Relaxed structures: ScCu4In3O8

One point defect at a time was put into ScCu4In3O8: Cu vacancy (site 2 of 2); Sc-on-Cu antisite (site 2 of 2); In vacancy (site 2 of 3). The perfect cell has 32 atoms. Its lattice was held, and the atoms relaxed.

ScCu4In3O8 (P2/m), relaxed in r2SCAN:
{"group": "P2/m", "cell": {"a": 5.699, "b": 3.283, "c": 11.502, "beta": 90.11}, "sites": [["Cu", "2m", 0.3289, 0, 0.2515], ["Cu", "2n", 0.1604, 0.5, 0.7474], ["In", "1a", 0, 0, 0], ["In", "1e", 0.5, 0.5, 0], ["In", "1h", 0.5, 0.5, 0.5], ["O", "2m", 0.3272, 0, 0.41], ["O", "2m", 0.3334, 0, 0.0925], ["O", "2n", 0.1587, 0.5, 0.589], ["O", "2n", 0.1662, 0.5, 0.9068], ["Sc", "1c", 0, 0, 0.5]]}

A neutral Cu vacancy (site 2 of 2) in ScCu4In3O8 (P2/m), 32-atom cell, spin-polarized, relaxed in r2SCAN:
31
Lattice="0 -6.5664 0 5.6993 -3.2832 0.0057 0.0114 3.2832 11.5017" pbc="T T T"
In 5.697 -3.283 0.038
O 3.81 -6.566 1.022
O 0.934 -4.938 1.095
O 3.823 -3.283 1.12
O 0.934 -1.629 1.095
Cu 3.871 -6.566 2.849
Cu 0.872 -4.924 2.906
Cu 3.854 -3.283 2.939
Cu 0.872 -1.642 2.906
O 3.867 -6.566 4.667
O 0.888 -4.906 4.71
O 0.888 -1.66 4.71
O 3.826 -3.283 4.756
Sc 5.704 -6.566 5.723
In 2.851 -4.946 5.784
In 2.851 -1.621 5.784
Sc 0.065 0 5.829
O 1.881 0 6.719
O 4.812 -4.941 6.797
O 1.854 -3.283 6.801
O 4.812 -1.626 6.797
Cu 4.818 -5.004 8.605
Cu 1.811 -3.283 8.614
Cu 4.818 -1.563 8.605
O 4.77 -4.948 10.422
O 1.891 -3.283 10.43
O 4.77 -1.618 10.422
O 1.923 0 10.484
In 0.046 0 11.439
In 2.848 -1.614 11.472
In 2.848 1.614 11.472

A neutral Cu vacancy (site 2 of 2) in ScCu4In3O8 (P2/m), 32-atom cell, spin-polarized, relaxed in PBEsol (doubtful):
31
Lattice="0 -6.5606 0 5.698 -3.2803 0.008 0.016 3.2803 11.4552" pbc="T T T"
In 0 0 0.034
O 3.817 -6.561 1.02
O 0.929 -4.929 1.097
O 3.826 -3.28 1.127
O 0.929 -1.631 1.097
Cu 3.915 -6.561 2.838
Cu 0.829 -4.913 2.9
Cu 3.89 -3.28 2.936
Cu 0.829 -1.648 2.9
O 3.875 -6.561 4.647
O 0.876 -4.903 4.695
O 3.837 -3.28 4.744
O 0.876 -1.657 4.695
Sc 5.703 -6.561 5.703
In 2.85 -4.942 5.758
In 2.85 -1.618 5.758
Sc 0.068 0 5.811
O 1.881 0 6.695
O 4.818 -4.937 6.769
O 1.848 -3.28 6.773
O 4.818 -1.624 6.769
Cu 4.834 -5.02 8.566
Cu 1.789 -3.28 8.577
Cu 4.834 -1.541 8.566
O 4.774 -4.948 10.374
O 1.896 -3.28 10.386
O 4.774 -1.613 10.374
O 1.936 0 10.43
In 2.854 -1.611 11.432
In 0.055 0 11.381
In 2.854 1.611 11.432

A neutral Sc-on-Cu antisite (site 2 of 2) in ScCu4In3O8 (P2/m), 32-atom cell, relaxed in r2SCAN:
32
Lattice="0 -6.5664 0 5.6993 -3.2832 0.0057 0.0114 3.2832 11.5017" pbc="T T T"
In 2.887 -8.192 0.053
In 2.887 -4.941 0.053
In 0.009 -3.283 0.119
O 3.815 -6.566 1.132
O 0.972 -4.952 1.09
O 3.853 -3.283 1.059
O 0.972 -1.614 1.09
Cu 3.844 -6.566 2.943
Cu 0.909 -4.947 2.909
Cu 3.871 -3.283 2.869
Cu 0.909 -1.62 2.909
O 0.896 -4.896 4.72
O 3.811 -3.283 4.678
O 0.896 -1.671 4.72
O 3.845 -6.566 4.75
Sc 5.677 -3.283 5.602
In 2.849 -4.912 5.714
In 2.849 -1.654 5.714
Sc 5.693 -6.566 5.804
O 1.845 0 6.695
O 4.789 -4.891 6.753
O 1.876 -3.283 6.771
O 4.789 -1.676 6.753
Cu 4.808 -4.812 8.59
Cu 1.926 -3.283 8.606
Cu 4.808 -1.755 8.59
Sc 1.567 0 8.624
O 4.786 -4.889 10.438
O 1.958 -3.283 10.444
O 4.786 -1.677 10.438
O 1.945 0 10.534
In 0.039 -3.283 11.455

A neutral Sc-on-Cu antisite (site 2 of 2) in ScCu4In3O8 (P2/m), 32-atom cell, relaxed in PBEsol:
32
Lattice="0 -6.5606 0 5.698 -3.2803 0.008 0.016 3.2803 11.4552" pbc="T T T"
In 2.896 -8.186 0.049
In 2.896 -4.936 0.049
In 0.02 -3.28 0.138
O 3.821 -6.561 1.141
O 0.983 -4.953 1.093
O 3.864 -3.28 1.058
O 0.983 -1.608 1.093
Cu 3.855 -6.561 2.944
Cu 0.896 -4.966 2.904
Cu 3.908 -3.28 2.862
Cu 0.896 -1.595 2.904
O 3.849 -6.561 4.745
O 0.895 -4.887 4.707
O 3.808 -3.28 4.663
O 0.895 -1.673 4.707
Sc 5.678 -3.28 5.542
In 2.849 -4.91 5.707
In 2.849 -1.651 5.707
Sc 5.693 -6.561 5.786
O 4.803 -4.879 6.726
O 4.803 -1.682 6.726
O 1.833 0 6.692
O 1.867 -3.28 6.75
Cu 4.81 -4.82 8.548
Cu 4.81 -1.74 8.548
Cu 1.909 -3.28 8.569
Sc 1.443 0 8.593
O 4.803 -4.878 10.38
O 1.973 -3.28 10.39
O 4.803 -1.682 10.38
O 1.965 0 10.457
In 0.053 -3.28 11.399

A neutral In vacancy (site 2 of 3) in ScCu4In3O8 (P2/m), 32-atom cell, spin-polarized, relaxed in r2SCAN:
{"group": "C2/m", "cell": {"a": 11.399, "b": 6.566, "c": 12.826, "beta": 116.27}, "sites": [["Cu", "4i", 0.0399, 0.5, 0.7447], ["Cu", "4i", 0.0714, 0, 0.7487], ["Cu", "8j", 0.2238, 0.293, 0.2514], ["In", "2b", 0, 0.5, 0], ["In", "4e", 0.25, 0.25, 0], ["In", "4i", 0.246, 0, 0.4926], ["O", "4i", 0.0317, 0, 0.4092], ["O", "4i", 0.0384, 0.5, 0.4139], ["O", "4i", 0.1171, 0.5, 0.9006], ["O", "4i", 0.1327, 0, 0.9003], ["O", "8j", 0.141, 0.2734, 0.0998], ["O", "8j", 0.2085, 0.2437, 0.5899], ["Sc", "4h", 0, 0.2511, 0.5]]}

A neutral In vacancy (site 2 of 3) in ScCu4In3O8 (P2/m), 32-atom cell, spin-polarized, relaxed in PBEsol:
{"group": "C2/m", "cell": {"a": 11.396, "b": 6.561, "c": 12.78, "beta": 116.32}, "sites": [["Cu", "4i", 0.0405, 0.5, 0.7441], ["Cu", "4i", 0.0715, 0, 0.7478], ["Cu", "8j", 0.2247, 0.2929, 0.252], ["In", "2b", 0, 0.5, 0], ["In", "4e", 0.25, 0.25, 0], ["In", "4i", 0.2461, 0, 0.4927], ["O", "4i", 0.0314, 0, 0.4096], ["O", "4i", 0.038, 0.5, 0.4142], ["O", "4i", 0.1171, 0.5, 0.9004], ["O", "4i", 0.1323, 0, 0.8999], ["O", "8j", 0.1407, 0.2726, 0.0999], ["O", "8j", 0.2079, 0.2437, 0.5898], ["Sc", "4h", 0, 0.2511, 0.5]]}
